Relaxed structures: GeSnN2

In GeSnN2 at 7.5 GPa, every Ge atom was replaced by Ti, Ga or Mo. Each began in the structure of GeSnN2, and the atoms and the lattice relaxed at 7.5 GPa within its symmetry.

GeSnN2 (R-3m), at 7.5 GPa, relaxed in PBE (our DFT code):
{"group": "R-3m", "cell": {"a": 3.279, "c": 16.293}, "sites": [["Ge", "3a", 0, 0, 0], ["N", "6c", 0, 0, 0.2406], ["Sn", "3b", 0, 0, 0.5]]}

GeSnN2 (R-3m), at 7.5 GPa, relaxed in AM05 (VASP):
{"group": "R-3m", "cell": {"a": 3.246, "c": 16.062}, "sites": [["Ge", "3a", 0, 0, 0], ["N", "6c", 0, 0, 0.2412], ["Sn", "3b", 0, 0, 0.5]]}

GeSnN2 (R-3m), at 7.5 GPa, relaxed in r2SCAN+rVV10 (VASP):
{"group": "R-3m", "cell": {"a": 3.243, "c": 16.216}, "sites": [["Ge", "3a", 0, 0, 0], ["N", "6c", 0, 0, 0.2399], ["Sn", "3b", 0, 0, 0.5]]}

TiSnN2 (R-3m), at 7.5 GPa, relaxed in r2SCAN (our DFT code):
{"group": "R-3m", "cell": {"a": 3.061, "c": 17.403}, "sites": [["N", "6c", 0, 0, 0.2697], ["Sn", "3b", 0, 0, 0.5], ["Ti", "3a", 0, 0, 0]]}

TiSnN2 (R-3m), at 7.5 GPa, relaxed in PBE (our DFT code):
{"group": "R-3m", "cell": {"a": 3.082, "c": 17.454}, "sites": [["N", "6c", 0, 0, 0.2699], ["Sn", "3b", 0, 0, 0.5], ["Ti", "3a", 0, 0, 0]]}

TiSnN2 (R-3m), at 7.5 GPa, relaxed in AM05 (VASP):
{"group": "R-3m", "cell": {"a": 3.041, "c": 17.264}, "sites": [["N", "6c", 0, 0, 0.2691], ["Sn", "3b", 0, 0, 0.5], ["Ti", "3a", 0, 0, 0]]}

TiSnN2 (R-3m), at 7.5 GPa, relaxed in r2SCAN+rVV10 (VASP):
{"group": "R-3m", "cell": {"a": 3.057, "c": 17.334}, "sites": [["N", "6c", 0, 0, 0.269], ["Sn", "3b", 0, 0, 0.5], ["Ti", "3a", 0, 0, 0]]}

GaSnN2 (R-3m), at 7.5 GPa, relaxed in r2SCAN (our DFT code):
{"group": "R-3m", "cell": {"a": 3.173, "c": 15.685}, "sites": [["Ga", "3a", 0, 0, 0], ["N", "6c", 0, 0, 0.259], ["Sn", "3b", 0, 0, 0.5]]}

GaSnN2 (R-3m), at 7.5 GPa, relaxed in AM05 (VASP):
{"group": "R-3m", "cell": {"a": 3.164, "c": 15.648}, "sites": [["Ga", "3a", 0, 0, 0], ["N", "6c", 0, 0, 0.2594], ["Sn", "3b", 0, 0, 0.5]]}

GaSnN2 (R-3m), at 7.5 GPa, relaxed in r2SCAN+rVV10 (VASP):
{"group": "R-3m", "cell": {"a": 3.168, "c": 15.637}, "sites": [["Ga", "3a", 0, 0, 0], ["N", "6c", 0, 0, 0.2586], ["Sn", "3b", 0, 0, 0.5]]}

MoSnN2 (R-3m), at 7.5 GPa, relaxed in r2SCAN (our DFT code):
{"group": "R-3m", "cell": {"a": 2.966, "c": 19.485}, "sites": [["Mo", "3a", 0, 0, 0], ["N", "6c", 0, 0, 0.273], ["Sn", "3b", 0, 0, 0.5]]}

MoSnN2 (R-3m), at 7.5 GPa, relaxed in PBE (our DFT code):
{"group": "R-3m", "cell": {"a": 2.978, "c": 19.523}, "sites": [["Mo", "3a", 0, 0, 0], ["N", "6c", 0, 0, 0.2726], ["Sn", "3b", 0, 0, 0.5]]}

MoSnN2 (R-3m), at 7.5 GPa, relaxed in AM05 (VASP):
{"group": "R-3m", "cell": {"a": 2.938, "c": 19.159}, "sites": [["Mo", "3a", 0, 0, 0], ["N", "6c", 0, 0, 0.271], ["Sn", "3b", 0, 0, 0.5]]}

MoSnN2 (R-3m), at 7.5 GPa, relaxed in r2SCAN+rVV10 (VASP):
{"group": "R-3m", "cell": {"a": 2.959, "c": 19.298}, "sites": [["Mo", "3a", 0, 0, 0], ["N", "6c", 0, 0, 0.2719], ["Sn", "3b", 0, 0, 0.5]]}
